Relaxed structures: Zr4Al2SbP

Biaxial strain was applied to Zr4Al2SbP in the (001) plane. Positive strain is tensile. Indices refer to the conventional cell of the ordered crystal (Pm). The atoms and the rest of the lattice relaxed, so that the only stress is the imposed one.

Zr4Al2SbP (Pm), -1.5% biaxial strain in the (001) plane, relaxed in PBEsol (VASP):
{"group": "Pm", "cell": {"a": 5.353, "b": 3.827, "c": 7.369, "beta": 90.11}, "sites": [["Al", "1a", 0.8334, 0, 0.7965], ["Al", "1b", 0.3596, 0.5, 0.2138], ["P", "1a", 0.6352, 0, 0.2886], ["Sb", "1b", 0.1626, 0.5, 0.706], ["Zr", "1a", 0.1148, 0, 0.412], ["Zr", "1a", 0.377, 0, 0.9502], ["Zr", "1b", 0.6455, 0.5, 0.5449], ["Zr", "1b", 0.8719, 0.5, 0.0878]]}

Zr4Al2SbP (Pm), +1.5% biaxial strain in the (001) plane, relaxed in PBEsol (VASP):
{"group": "Pm", "cell": {"a": 5.516, "b": 3.943, "c": 7.129, "beta": 90.2}, "sites": [["Al", "1a", 0.8408, 0, 0.7986], ["Al", "1b", 0.3591, 0.5, 0.2109], ["P", "1a", 0.6322, 0, 0.2903], ["Sb", "1b", 0.1578, 0.5, 0.7059], ["Zr", "1a", 0.1146, 0, 0.4087], ["Zr", "1a", 0.3831, 0, 0.9424], ["Zr", "1b", 0.644, 0.5, 0.5531], ["Zr", "1b", 0.8684, 0.5, 0.0901]]}

Zr4Al2SbP (Pm), +3% biaxial strain in the (001) plane, relaxed in PBEsol (VASP):
{"group": "Pm", "cell": {"a": 5.597, "b": 4.002, "c": 7.027, "beta": 90.23}, "sites": [["Al", "1a", 0.8437, 0, 0.7992], ["Al", "1b", 0.3583, 0.5, 0.2097], ["P", "1a", 0.6313, 0, 0.2909], ["Sb", "1b", 0.1562, 0.5, 0.7061], ["Zr", "1a", 0.1148, 0, 0.4072], ["Zr", "1a", 0.3856, 0, 0.9393], ["Zr", "1b", 0.6437, 0.5, 0.5565], ["Zr", "1b", 0.8663, 0.5, 0.0911]]}

Zr4Al2SbP (Pm), +3% biaxial strain in the (001) plane, other dimensions held, relaxed in PBEsol (VASP):
{"group": "Pm", "cell": {"a": 5.597, "b": 4.002, "c": 7.241, "beta": 90.17}, "sites": [["Al", "1a", 0.8402, 0, 0.7984], ["Al", "1b", 0.3585, 0.5, 0.211], ["P", "1a", 0.6329, 0, 0.2902], ["Sb", "1b", 0.1586, 0.5, 0.7059], ["Zr", "1a", 0.1139, 0, 0.4086], ["Zr", "1a", 0.3829, 0, 0.9435], ["Zr", "1b", 0.6451, 0.5, 0.5511], ["Zr", "1b", 0.8679, 0.5, 0.0912]]}
